Relaxed structures: NiMoP2

Films of NiMoP2 with (10-10) faces were cut to different thicknesses. Each has the bulk's composition, and bare surfaces. Indices refer to the conventional cell of the ordered crystal (P63/mmc). The in-plane lattice was held at the bulk's, and all atoms relaxed.

The (10-10) surface of NiMoP2 (P63/mmc), 5.8 Å film, relaxed in PBE:
16
Lattice="3.3501 0 0 0 11.1699 0 0 0 17.8354" pbc="T T F"
P 0 1.394 6.583
P 0 4.191 6.583
Mo 1.675 8.377 7.543
Ni 1.675 0.104 7.615
Ni 1.675 5.481 7.615
Mo 1.675 2.792 7.739
P 0 6.782 8.212
P 0 9.973 8.212
P 1.675 1.197 9.624
P 1.675 4.388 9.624
Mo 0 8.377 10.097
Ni 0 5.689 10.221
Ni 0 11.066 10.221
Mo 0 2.792 10.293
P 1.675 6.979 11.252
P 1.675 9.776 11.252

The (10-10) surface of NiMoP2 (P63/mmc), 8.7 Å film, relaxed in PBE:
24
Lattice="3.3501 0 0 0 11.1699 0 0 0 20.7367" pbc="T T F"
P 0 1.392 6.458
P 0 4.193 6.458
Ni 1.675 0.07 7.534
Ni 1.675 5.515 7.534
Mo 1.675 2.792 7.602
Mo 1.675 8.377 7.715
P 0 6.753 8.319
P 0 10.002 8.319
P 1.675 1.249 9.46
P 1.675 4.336 9.46
Mo 0 8.377 10.257
Ni 0 0 10.368
Ni 0 5.585 10.368
Mo 0 2.792 10.48
P 1.675 6.834 11.277
P 1.675 9.921 11.277
P 0 1.168 12.418
P 0 4.417 12.418
Mo 1.675 2.792 13.022
Mo 1.675 8.377 13.135
Ni 1.675 5.655 13.202
Ni 1.675 11.1 13.202
P 0 6.977 14.279
P 0 9.778 14.279

The (10-10) surface of NiMoP2 (P63/mmc), 11.6 Å film, relaxed in PBE:
32
Lattice="3.3501 0 0 0 11.1699 0 0 0 23.6379" pbc="T T F"
P 0 1.381 6.458
P 0 4.204 6.458
Ni 1.675 0.066 7.524
Ni 1.675 5.519 7.524
Mo 1.675 2.792 7.598
Mo 1.675 8.377 7.74
P 0 6.754 8.333
P 0 10.001 8.333
P 1.675 1.241 9.446
P 1.675 4.344 9.446
Mo 0 8.377 10.286
Mo 0 2.792 10.413
Ni 0 5.586 10.37
Ni 0 11.168 10.37
P 1.675 6.849 11.298
P 1.675 9.906 11.298
P 0 1.264 12.34
P 0 4.321 12.34
Mo 1.675 8.377 13.225
Ni 1.675 0.001 13.268
Ni 1.675 5.584 13.268
Mo 1.675 2.792 13.352
P 0 6.826 14.192
P 0 9.929 14.192
P 1.675 1.169 15.305
P 1.675 4.416 15.305
Mo 0 2.792 15.898
Mo 0 8.377 16.04
Ni 0 5.651 16.114
Ni 0 11.104 16.114
P 1.675 6.966 17.18
P 1.675 9.789 17.18

The (10-10) surface of NiMoP2 (P63/mmc), 14.5 Å film, relaxed in PBE:
40
Lattice="3.3501 0 0 0 11.1699 0 0 0 26.5392" pbc="T T F"
P 0 1.397 6.45
P 0 4.188 6.45
Ni 1.675 0.064 7.519
Ni 1.675 5.521 7.519
Mo 1.675 2.792 7.606
Mo 1.675 8.377 7.75
P 0 6.755 8.34
P 0 10 8.34
P 1.675 1.232 9.439
P 1.675 4.353 9.439
Mo 0 8.377 10.312
Mo 0 2.792 10.413
Ni 0 5.587 10.369
Ni 0 11.168 10.369
P 1.675 6.846 11.312
P 1.675 9.909 11.312
P 0 1.252 12.324
P 0 4.333 12.324
Mo 1.675 8.377 13.249
Ni 1.675 0 13.27
Mo 1.675 2.792 13.29
Ni 1.675 5.585 13.27
P 0 6.837 14.216
P 0 9.918 14.216
P 1.675 1.261 15.227
P 1.675 4.324 15.227
Mo 0 8.377 16.126
Ni 0 0.002 16.17
Mo 0 2.792 16.227
Ni 0 5.583 16.17
P 1.675 6.817 17.1
P 1.675 9.938 17.1
P 0 1.17 18.199
P 0 4.415 18.199
Mo 1.675 2.792 18.789
Mo 1.675 8.377 18.933
Ni 1.675 5.649 19.021
Ni 1.675 11.106 19.021
P 0 6.982 20.089
P 0 9.773 20.089
